Computed properties of ScAsO4 (Pbcn)

ScAsO4 was derived from BiVO4 (Pbcn) by replacing V by As, then replacing Bi by Sc.

Method
We optimised the atoms and lattice with plane-wave r2SCAN in our DFT code, keeping the symmetry. We then ran G0W0@r2SCAN (VASP) on the result. For comparison we relaxed it with PBEsol (our DFT code).

Computing times, on virtual CPUs of a shared AMD EPYC server
Method | k-points | One run
r2SCAN (our DFT code) | 5×2×4 | 65 s on 1 CPU
PBEsol (our DFT code) | 5×2×4 | 41 s on 1 CPU
HSE06 (our DFT code) | 4×2×3 | 75 s on 2 CPUs
HISS (our DFT code) | 4×2×3 | 70 s on 2 CPUs
G0W0@r2SCAN (VASP) | 3×1×3 | not given
evGW@r2SCAN (VASP) | 3×1×2 | not given
One run is the wall time to compute the 24-atom cell from scratch, at fixed geometry with those k-points, plus any analysis of its bands, orbitals and charges, which differs between methods. Semilocal runs correct the energies, forces and stresses of HSE06 (our DFT code) and HISS (our DFT code) for a coarse k-mesh, and a single run's time leaves them out.

The G0W0@r2SCAN gap is rough, as its basis and k-mesh aren't fully converged.

Structure
data_ScAsO4
_symmetry_space_group_name_H-M 'Pbcn'
_symmetry_Int_Tables_number 60
_cell_length_a 4.71
_cell_length_b 11.076
_cell_length_c 4.928
_cell_angle_alpha 90
_cell_angle_beta 90
_cell_angle_gamma 90
loop_
_atom_site_label
_atom_site_fract_x
_atom_site_fract_y
_atom_site_fract_z
O1 0.3251 0.2018 0.0374
O2 0.2422 0.0359 0.4315
As1 0 0.6081 0.25
Sc1 0 0.1269 0.75

Stability
At 0 K, r2SCAN finds no imaginary vibration at the zone centre.

Properties
Band gap (eV): r2SCAN gives 4.21, G0W0@r2SCAN gives 6.26, PBEsol gives 3.49
Formation energy (eV/atom): r2SCAN gives −2.397, PBEsol gives −2.255
Volume per atom (Å³): r2SCAN gives 10.71, PBEsol gives 10.61
Mean static permittivity: r2SCAN gives 17.7, PBEsol gives 19.7
Bulk modulus (GPa): PBEsol gives 156

In r2SCAN the valence edge is mainly O p. evGW@r2SCAN tends to overestimate gaps. The self-consistent evGW@r2SCAN in the program VASP gives a band gap of 7.22 eV.